Computed properties of Sn2Pb3Si3 (Pm)

Sn2Pb3Si3 was derived from GeSi3 (R3m; itself made from Si by substitution) by replacing Ge by Sn, then replacing 50% of the Si by Pb in an ordered pattern.

VASP relaxed the cell in PBE, with PBE PAW potentials (Si, Sn_d, Pb_d), a 450 eV cutoff, Gaussian smearing of 0.1 eV. A copy was also relaxed with the machine-learned potential SevenNet-l3i5.

Computing times, on virtual CPUs of a shared server
Method | k-points | One run
PBE (VASP) | 10×6×6 | 3.7 min on 4 CPUs
HSE06 (VASP) | 5×3×3 | 2.3 min on 8 CPUs
SevenNet-l3i5 | n/a | under 1 s on 1 CPU
One run is the wall time to compute the 8-atom cell from scratch, at fixed geometry with those k-points, plus any analysis of its bands, orbitals and charges, which differs between methods.

The crystal is monoclinic (Pm). Its primitive cell in POSCAR format:
Sn2Pb3Si3
1.0
-2.2373 -3.8752 0
-6.8118 3.9328 0.0215
2.2881 -1.321 -7.3682
Si Pb Sn
3 3 2
Direct
0.5 0.6342 0.4003
0 0.1237 0.3754
0.5 0.7417 0.727
0 0.756 0.2676
0.5 0.2573 0.2679
0 0.2482 0.7349
0.5 0.0978 0.8675
0 0.6411 0.8592

Property | PBE | SevenNet-l3i5
Formation energy (eV/atom) | 0.309 | 0.344
Volume per atom (Å³) | 32.38 | 33.02
Bulk modulus (GPa) | n/a | 40

It has no band gap in PBE. Local-orbital LDA in the program CP2K disagrees on the volume per atom, giving 28.87 Å³.

At 0 K, SevenNet-l3i5 finds no imaginary vibration in a supercell of 16 atoms. In PBE it is unstable against its elements.